Tetragonal LiYCo2F8 from first principles

The starting structure is that of NaEuCu2F8 (I422), with Cu replaced by Co, Na replaced by Li, and Eu replaced by Y.

Method
VASP relaxed the atoms and the lattice in PBE+U, with PBE PAW potentials (Li_sv, F, Co, Y_sv), a 520 eV cutoff, Gaussian smearing of 0.05 eV, U = 3.32 eV on Co d and 6×6×6 k-points along the computed cell's own vectors. r2SCAN was run once at that geometry, with no U, from the same starting spins. The spins are collinear and spin–orbit coupling is left out, so no moment has an orbital part. An atom's moment is the part within a sphere round it, so the atoms' moments needn't add up to the cell's. In a test, such moments on V to Ni lay typically 0.2 to 0.4 μB from measured ordered moments. In a test, a search of spin orders like the one below ended with antiparallel spins for three in four known antiferromagnets, and with parallel ones for seven in eight ferromagnets.

Computing times, on virtual CPUs of a shared Intel Xeon server
Method | k-points | Work | Runs | Total CPU time
PBE+U (VASP) | 6×6×6 | 1 cell of 12 atoms, relaxed | 7 | 2.2 h
r2SCAN (VASP) | 6×6×6 | 1 cell of 12 atoms, fixed geometry | 1 | 64 min
A total includes any relaxation, mostly from another method's geometry, and further runs for band edges, spin states, other properties or references, whose cells and meshes can differ.

A machine-learned potential finds that the relaxed structure, once disturbed, distorts and gains about 58 meV per atom or more. The PBE+U formation energy is against the pure elements, each relaxed by the same method but with no U on Co. It includes the fitted corrections of Wang et al. (2021) that the Materials Project uses: −0.462 eV for each F and −1.638 eV for each Co. In a test on known compounds, such values lay typically 0.05 eV per atom from measured enthalpies, and over 0.18 in one case of ten. It doesn't show whether the crystal is stable against other compounds.

Results
Property | Method and value
Net spin moment of the 12-atom cell | PBE+U gives 0.00 μB, r2SCAN gives 0.00 μB
Formation energy | PBE+U gives −3.138 eV/atom
Volume | PBE+U gives 11.96 Å³ per atom

In PBE+U the state given has antiparallel spins that cancel, and a gap at the computed k-points. Its spins started with sizes of 4 μB on Co. The crystal was first relaxed from a start with parallel spins, and two other patterns of signs were then tried at that geometry. The lower lay 2 meV per atom of Co below the first state, so it was relaxed in its turn and is the one given. The first had parallel spins, with a net moment of 6.00 μB for this cell. So small a difference leaves the true order open. The relaxation kept the symmetry of the atoms and their starting spins. Any distortions of under 0.02 Å were then averaged out.

Structure
The crystal is tetragonal (I422). Its 12-atom cell in JSON:
{"lattice_angstrom": [[-2.6238, 2.6238, 5.2125], [2.6238, -2.6238, 5.2125], [2.6238, 2.6238, -5.2125]], "species": ["Li", "F", "F", "F", "F", "F", "F", "F", "F", "Co", "Co", "Y"], "fractional": [[0.5, 0.5, 0.0], [0.4155, 0.3302, 0.4966], [0.8336, 0.9189, 0.5034], [0.3302, 0.8336, 0.9147], [0.1664, 0.6698, 0.0853], [0.9189, 0.4155, 0.0853], [0.5845, 0.0811, 0.9147], [0.0811, 0.1664, 0.4966], [0.6698, 0.5845, 0.5034], [0.75, 0.25, 0.5], [0.25, 0.75, 0.5], [0.0, 0.0, 0.0]]}

Spin moments in μB, in the same order of atoms:
PBE+U: 0.00 0.02 0.02 −0.02 −0.02 −0.02 −0.02 0.02 0.02 2.80 −2.80 0.00
r2SCAN: 0.00 0.02 0.02 −0.02 −0.02 −0.02 −0.02 0.02 0.02 2.78 −2.78 0.00